Relaxed structures: BeSe

Superlattices of BeSe and BeS were built with (001) interfaces. Each has n planes of Se and then n of S, and n was varied. Each stands free: its atoms and lattice relaxed, so the two kinds of layer share one in-plane lattice. The two pure crystals are given unstrained, in the same structure.

Be2SeS (P-4m2), 1 + 1 superlattice, relaxed in PBEsol (VASP):
{"group": "P-4m2", "cell": {"a": 3.528, "c": 4.985}, "sites": [["Be", "2g", 0, 0.5, 0.2359], ["S", "1a", 0, 0, 0], ["Se", "1c", 0.5, 0.5, 0.5]]}

Be2SeS (P-4m2), 2 + 2 superlattice, relaxed in PBEsol (VASP):
{"group": "P-4m2", "cell": {"a": 3.53, "c": 9.963}, "sites": [["Be", "1b", 0.5, 0.5, 0], ["Be", "1c", 0.5, 0.5, 0.5], ["Be", "2e", 0, 0, 0.2362], ["S", "2g", 0, 0.5, 0.1184], ["Se", "2g", 0, 0.5, 0.6315]]}

Be2SeS (P-4m2), 3 + 3 superlattice, relaxed in PBEsol (VASP):
{"group": "P-4m2", "cell": {"a": 3.53, "c": 14.943}, "sites": [["Be", "2g", 0, 0.5, 0.2363], ["Be", "2g", 0, 0.5, 0.5878], ["Be", "2g", 0, 0.5, 0.9212], ["S", "1b", 0.5, 0.5, 0], ["S", "2e", 0, 0, 0.1578], ["Se", "1d", 0, 0, 0.5], ["Se", "2f", 0.5, 0.5, 0.3245]]}

Be2SeS (P-4m2), 4 + 4 superlattice, relaxed in PBEsol (VASP):
{"group": "P-4m2", "cell": {"a": 3.53, "c": 19.922}, "sites": [["Be", "1a", 0, 0, 0], ["Be", "1d", 0, 0, 0.5], ["Be", "2e", 0, 0, 0.2364], ["Be", "2f", 0.5, 0.5, 0.1183], ["Be", "2f", 0.5, 0.5, 0.3683], ["S", "2g", 0, 0.5, 0.1775], ["S", "2g", 0, 0.5, 0.9409], ["Se", "2g", 0, 0.5, 0.4341], ["Se", "2g", 0, 0.5, 0.6975]]}
